Trigonal Mo4S7Se from first principles

Mo4S7Se was modelled from Sn4S7Se (R3m; itself made from SnS2 by substitution) by replacing Sn by Mo.

How was it computed?
Structure relaxed by PBE in the program VASP. Relaxed separately: the machine-learned potential SevenNet-l3i5.

Computing times, on virtual CPUs of a shared server
Method | k-points | One run
PBE (VASP) | 6×6×6 | 4.4 min on 2 CPUs
r2SCAN (VASP) | 6×6×6 | 3.1 min on 4 CPUs
SevenNet-l3i5 | n/a | 1.4 s on 1 CPU
One run is the wall time to compute the 12-atom cell from scratch, at fixed geometry with those k-points, plus any analysis of its bands, orbitals and charges, which differs between methods.

The density of states is a broadened average over interpolated bands, and can be 20% or more from the value at the Fermi level itself. The formation energy's elemental references include the S8 molecule.

Where are the atoms?
data_Mo4S7Se
_symmetry_space_group_name_H-M 'R3m'
_symmetry_Int_Tables_number 160
_cell_length_a 6.896
_cell_length_b 6.896
_cell_length_c 16.468
_cell_angle_alpha 90
_cell_angle_beta 90
_cell_angle_gamma 120
loop_
_atom_site_label
_atom_site_fract_x
_atom_site_fract_y
_atom_site_fract_z
S1 0.5109 0.0219 0.1228
S2 0 0 0.6382
S3 0.3087 0.1543 0.2885
Se1 0 0 0.1226
Mo1 0.1927 0.3855 0.2044
Mo2 0 0 0.3922

What does the calculation predict?
Property | Method and value
Formation energy (eV/atom) | PBE gives −0.616, SevenNet-l3i5 gives −0.636
Volume per atom (Å³) | PBE gives 18.84, SevenNet-l3i5 gives 18.92
Bulk modulus (GPa) | SevenNet-l3i5 gives 67
Density of states within 0.4 eV of E_F (states/eV per atom) | PBE gives 0.61

It has no band gap in PBE, and the states at the Fermi level are mainly Mo d and S p.

What is known of its stability?
At 0 K, SevenNet-l3i5 finds no imaginary vibration at the zone centre.